HfZrV2Si2Ge2 (Pmm2)

This crystal was derived from ZrTiSiGe (Pmm2; itself made from TiSi by substitution) by replacing Ti by V, then making a 1 + 1 superlattice of Zr and Hf (100) planes (on the ordered crystal's own axes).

How was it computed?
The geometry is from PBEsol (VASP, 500 eV cutoff) under symmetry constraints. Values from the machine-learned potential MACE-MPA-0 follow a separate relaxation.

Computing times, on virtual CPUs of a shared server
Method | k-points | One run
PBEsol (VASP) | 10×9×6 | not given
MS2 (GPAW) | 10×9×6 | 7.1 min on 8 CPUs
MACE-MPA-0 | n/a | under 1 s on 1 CPU
One run is the wall time to compute the 8-atom cell from scratch, at fixed geometry with those k-points, plus any analysis of its bands, orbitals and charges, which differs between methods.

The density of states is a broadened average over interpolated bands, and can be 20% or more from the value at the Fermi level itself.

What does the calculation predict?
Formation energy (eV/atom): PBEsol gives −0.368, MACE-MPA-0 gives −0.321
Volume per atom (Å³): PBEsol gives 15.86, MACE-MPA-0 gives 16.67
Bulk modulus (GPa): MACE-MPA-0 gives 112
Density of states within 0.4 eV of E_F (states/eV per atom): PBEsol gives 0.79

It has no band gap in PBEsol, and the states at the Fermi level are mainly V d.

What is known of its stability?
At 0 K, MACE-MPA-0 finds no imaginary vibration in a supercell of 64 atoms.

Where are the atoms?
Orthorhombic, Pmm2 (No. 25), with a = 3.970 Å, b = 6.773 Å, c = 4.718 Å
Si 2h (1/2, 0.247, 0.860)
V 2g (0, 0.247, 0.507)
Ge 1c (1/2, 0, 0.424), 1d (1/2, 1/2, 0.436)
Hf 1a (0, 0, 0.999)
Zr 1b (0, 1/2, 0.001)